Relaxed structures: Rh3Ge2

In Rh3Ge2, one Ge atom in 12 was replaced by Al, Si or Sn. All runs used one cell of 30 atoms, in which the atoms and the lattice relaxed.

Rh3Ge2 (P-3m1), relaxed in HSE06:
{"group": "P-3m1", "cell": {"a": 4.063, "c": 5.166}, "sites": [["Ge", "2d", "1/3", "2/3", 0.7955], ["Rh", "1a", 0, 0, 0], ["Rh", "2d", "1/3", "2/3", 0.3233]]}

Rh3Ge2 (P-3m1), relaxed in HISS:
{"group": "P-3m1", "cell": {"a": 4.048, "c": 5.132}, "sites": [["Ge", "2d", "1/3", "2/3", 0.7958], ["Rh", "1a", 0, 0, 0], ["Rh", "2d", "1/3", "2/3", 0.3232]]}

Al substituting for Ge in Rh3Ge2 (P-3m1), 1 in 12, relaxed in r2SCAN:
{"group": "P31m", "cell": {"a": 7.061, "c": 10.373}, "sites": [["Al", "1a", 0, 0, 0.4045], ["Ge", "1a", 0, 0, 0.9003], ["Ge", "2b", "1/3", "2/3", 0.397], ["Ge", "2b", "1/3", "2/3", 0.8968], ["Ge", "3c", 0, 0.3294, 0.5997], ["Ge", "3c", 0, 0.3315, 0.1031], ["Rh", "1a", 0, 0, 0.1628], ["Rh", "1a", 0, 0, 0.6642], ["Rh", "2b", "1/3", "2/3", 0.161], ["Rh", "2b", "1/3", "2/3", 0.6611], ["Rh", "3c", 0, 0.3326, 0.8375], ["Rh", "3c", 0, 0.3341, 0.3383], ["Rh", "3c", 0, 0.6636, 0.5007], ["Rh", "3c", 0, 0.6652, 0.9995]]}

Al substituting for Ge in Rh3Ge2 (P-3m1), 1 in 12, relaxed in PBEsol:
{"group": "P31m", "cell": {"a": 7.041, "c": 10.305}, "sites": [["Al", "1a", 0, 0, 0.5956], ["Ge", "1a", 0, 0, 0.0986], ["Ge", "2b", "1/3", "2/3", 0.1018], ["Ge", "2b", "1/3", "2/3", 0.6017], ["Ge", "3c", 0, 0.6682, 0.8982], ["Ge", "3c", 0, 0.6703, 0.4013], ["Rh", "1a", 0, 0, 0.3354], ["Rh", "1a", 0, 0, 0.8375], ["Rh", "2b", "1/3", "2/3", 0.3385], ["Rh", "2b", "1/3", "2/3", 0.8388], ["Rh", "3c", 0, 0.3347, 0.0005], ["Rh", "3c", 0, 0.3363, 0.4991], ["Rh", "3c", 0, 0.6655, 0.662], ["Rh", "3c", 0, 0.6673, 0.1626]]}

Al substituting for Ge in Rh3Ge2 (P-3m1), 1 in 12, relaxed in HSE06:
{"group": "P31m", "cell": {"a": 7.048, "c": 10.268}, "sites": [["Al", "1a", 0, 0, 0.4029], ["Ge", "1a", 0, 0, 0.9006], ["Ge", "2b", "1/3", "2/3", 0.3981], ["Ge", "2b", "1/3", "2/3", 0.8978], ["Ge", "3c", 0, 0.3294, 0.5993], ["Ge", "3c", 0, 0.3319, 0.1024], ["Rh", "1a", 0, 0, 0.161], ["Rh", "1a", 0, 0, 0.6641], ["Rh", "2b", "1/3", "2/3", 0.161], ["Rh", "2b", "1/3", "2/3", 0.6612], ["Rh", "3c", 0, 0.3328, 0.8379], ["Rh", "3c", 0, 0.3347, 0.3384], ["Rh", "3c", 0, 0.6642, 0.5009], ["Rh", "3c", 0, 0.6651, 0.9995]]}

Al substituting for Ge in Rh3Ge2 (P-3m1), 1 in 12, relaxed in HISS:
{"group": "P31m", "cell": {"a": 7.025, "c": 10.194}, "sites": [["Al", "1a", 0, 0, 0.4029], ["Ge", "1a", 0, 0, 0.9009], ["Ge", "2b", "1/3", "2/3", 0.3984], ["Ge", "2b", "1/3", "2/3", 0.8979], ["Ge", "3c", 0, 0.3292, 0.5992], ["Ge", "3c", 0, 0.3319, 0.1021], ["Rh", "1a", 0, 0, 0.1605], ["Rh", "1a", 0, 0, 0.6643], ["Rh", "2b", "1/3", "2/3", 0.1609], ["Rh", "2b", "1/3", "2/3", 0.661], ["Rh", "3c", 0, 0.3327, 0.8382], ["Rh", "3c", 0, 0.3348, 0.3385], ["Rh", "3c", 0, 0.6641, 0.5009], ["Rh", "3c", 0, 0.6651, 0.9995]]}

Si substituting for Ge in Rh3Ge2 (P-3m1), 1 in 12, relaxed in r2SCAN:
{"group": "P31m", "cell": {"a": 7.037, "c": 10.415}, "sites": [["Ge", "1a", 0, 0, 0.8957], ["Ge", "2b", "1/3", "2/3", 0.3968], ["Ge", "2b", "1/3", "2/3", 0.8968], ["Ge", "3c", 0, 0.3316, 0.1039], ["Ge", "3c", 0, 0.3335, 0.6016], ["Rh", "1a", 0, 0, 0.1691], ["Rh", "1a", 0, 0, 0.6594], ["Rh", "2b", "1/3", "2/3", 0.1623], ["Rh", "2b", "1/3", "2/3", 0.6604], ["Rh", "3c", 0, 0.3276, 0.3397], ["Rh", "3c", 0, 0.3337, 0.8373], ["Rh", "3c", 0, 0.6682, 0.0006], ["Rh", "3c", 0, 0.6695, 0.4981], ["Si", "1a", 0, 0, 0.3995]]}

Si substituting for Ge in Rh3Ge2 (P-3m1), 1 in 12, relaxed in PBEsol:
{"group": "P31m", "cell": {"a": 7.02, "c": 10.335}, "sites": [["Ge", "1a", 0, 0, 0.1027], ["Ge", "2b", "1/3", "2/3", 0.1018], ["Ge", "2b", "1/3", "2/3", 0.6019], ["Ge", "3c", 0, 0.6665, 0.3995], ["Ge", "3c", 0, 0.6682, 0.8975], ["Rh", "1a", 0, 0, 0.3403], ["Rh", "1a", 0, 0, 0.8315], ["Rh", "2b", "1/3", "2/3", 0.3393], ["Rh", "2b", "1/3", "2/3", 0.8376], ["Rh", "3c", 0, 0.3308, 0.5018], ["Rh", "3c", 0, 0.3321, 0.9994], ["Rh", "3c", 0, 0.6664, 0.1627], ["Rh", "3c", 0, 0.6724, 0.6605], ["Si", "1a", 0, 0, 0.5994]]}

Si substituting for Ge in Rh3Ge2 (P-3m1), 1 in 12, relaxed in HSE06:
{"group": "P31m", "cell": {"a": 7.021, "c": 10.316}, "sites": [["Ge", "1a", 0, 0, 0.8965], ["Ge", "2b", "1/3", "2/3", 0.3976], ["Ge", "2b", "1/3", "2/3", 0.8976], ["Ge", "3c", 0, 0.3319, 0.1031], ["Ge", "3c", 0, 0.3335, 0.601], ["Rh", "1a", 0, 0, 0.1682], ["Rh", "1a", 0, 0, 0.6594], ["Rh", "2b", "1/3", "2/3", 0.1623], ["Rh", "2b", "1/3", "2/3", 0.6605], ["Rh", "3c", 0, 0.3276, 0.3397], ["Rh", "3c", 0, 0.3336, 0.8375], ["Rh", "3c", 0, 0.6679, 0.0006], ["Rh", "3c", 0, 0.6693, 0.4983], ["Si", "1a", 0, 0, 0.3992]]}

Si substituting for Ge in Rh3Ge2 (P-3m1), 1 in 12, relaxed in HISS:
{"group": "P31m", "cell": {"a": 6.994, "c": 10.248}, "sites": [["Ge", "1a", 0, 0, 0.1034], ["Ge", "2b", "1/3", "2/3", 0.1022], ["Ge", "2b", "1/3", "2/3", 0.6021], ["Ge", "3c", 0, 0.6665, 0.3992], ["Ge", "3c", 0, 0.6681, 0.8971], ["Rh", "1a", 0, 0, 0.3407], ["Rh", "1a", 0, 0, 0.8319], ["Rh", "2b", "1/3", "2/3", 0.3395], ["Rh", "2b", "1/3", "2/3", 0.8376], ["Rh", "3c", 0, 0.3308, 0.5016], ["Rh", "3c", 0, 0.3322, 0.9994], ["Rh", "3c", 0, 0.6664, 0.1625], ["Rh", "3c", 0, 0.6723, 0.6603], ["Si", "1a", 0, 0, 0.6007]]}

Sn substituting for Ge in Rh3Ge2 (P-3m1), 1 in 12, relaxed in r2SCAN:
{"group": "P31m", "cell": {"a": 7.095, "c": 10.478}, "sites": [["Ge", "1a", 0, 0, 0.1011], ["Ge", "2b", "1/3", "2/3", 0.1026], ["Ge", "2b", "1/3", "2/3", 0.6024], ["Ge", "3c", 0, 0.6645, 0.8991], ["Ge", "3c", 0, 0.6682, 0.3942], ["Rh", "1a", 0, 0, 0.3345], ["Rh", "1a", 0, 0, 0.8503], ["Rh", "2b", "1/3", "2/3", 0.3359], ["Rh", "2b", "1/3", "2/3", 0.8401], ["Rh", "3c", 0, 0.3361, 0.0016], ["Rh", "3c", 0, 0.3401, 0.4959], ["Rh", "3c", 0, 0.6532, 0.6656], ["Rh", "3c", 0, 0.6677, 0.1601], ["Sn", "1a", 0, 0, 0.603]]}

Sn substituting for Ge in Rh3Ge2 (P-3m1), 1 in 12, relaxed in PBEsol:
{"group": "P31m", "cell": {"a": 7.076, "c": 10.395}, "sites": [["Ge", "1a", 0, 0, 0.1004], ["Ge", "2b", "1/3", "2/3", 0.1012], ["Ge", "2b", "1/3", "2/3", 0.6006], ["Ge", "3c", 0, 0.6646, 0.9003], ["Ge", "3c", 0, 0.6681, 0.3958], ["Rh", "1a", 0, 0, 0.3345], ["Rh", "1a", 0, 0, 0.8503], ["Rh", "2b", "1/3", "2/3", 0.336], ["Rh", "2b", "1/3", "2/3", 0.8398], ["Rh", "3c", 0, 0.3358, 0.0015], ["Rh", "3c", 0, 0.3396, 0.4956], ["Rh", "3c", 0, 0.6529, 0.6653], ["Rh", "3c", 0, 0.6675, 0.1603], ["Sn", "1a", 0, 0, 0.6029]]}

Sn substituting for Ge in Rh3Ge2 (P-3m1), 1 in 12, relaxed in HSE06:
{"group": "P31m", "cell": {"a": 7.08, "c": 10.375}, "sites": [["Ge", "1a", 0, 0, 0.8994], ["Ge", "2b", "1/3", "2/3", 0.3984], ["Ge", "2b", "1/3", "2/3", 0.8982], ["Ge", "3c", 0, 0.3319, 0.605], ["Ge", "3c", 0, 0.3355, 0.1003], ["Rh", "1a", 0, 0, 0.1497], ["Rh", "1a", 0, 0, 0.6655], ["Rh", "2b", "1/3", "2/3", 0.1598], ["Rh", "2b", "1/3", "2/3", 0.6637], ["Rh", "3c", 0, 0.3325, 0.84], ["Rh", "3c", 0, 0.3463, 0.335], ["Rh", "3c", 0, 0.6605, 0.5039], ["Rh", "3c", 0, 0.6642, 0.9985], ["Sn", "1a", 0, 0, 0.3972]]}

Sn substituting for Ge in Rh3Ge2 (P-3m1), 1 in 12, relaxed in HISS:
{"group": "P31m", "cell": {"a": 7.053, "c": 10.307}, "sites": [["Ge", "1a", 0, 0, 0.1003], ["Ge", "2b", "1/3", "2/3", 0.1016], ["Ge", "2b", "1/3", "2/3", 0.6015], ["Ge", "3c", 0, 0.6646, 0.8998], ["Ge", "3c", 0, 0.6681, 0.3952], ["Rh", "1a", 0, 0, 0.3344], ["Rh", "1a", 0, 0, 0.8501], ["Rh", "2b", "1/3", "2/3", 0.3362], ["Rh", "2b", "1/3", "2/3", 0.8403], ["Rh", "3c", 0, 0.3357, 0.0015], ["Rh", "3c", 0, 0.3395, 0.4963], ["Rh", "3c", 0, 0.654, 0.665], ["Rh", "3c", 0, 0.6675, 0.16], ["Sn", "1a", 0, 0, 0.6024]]}
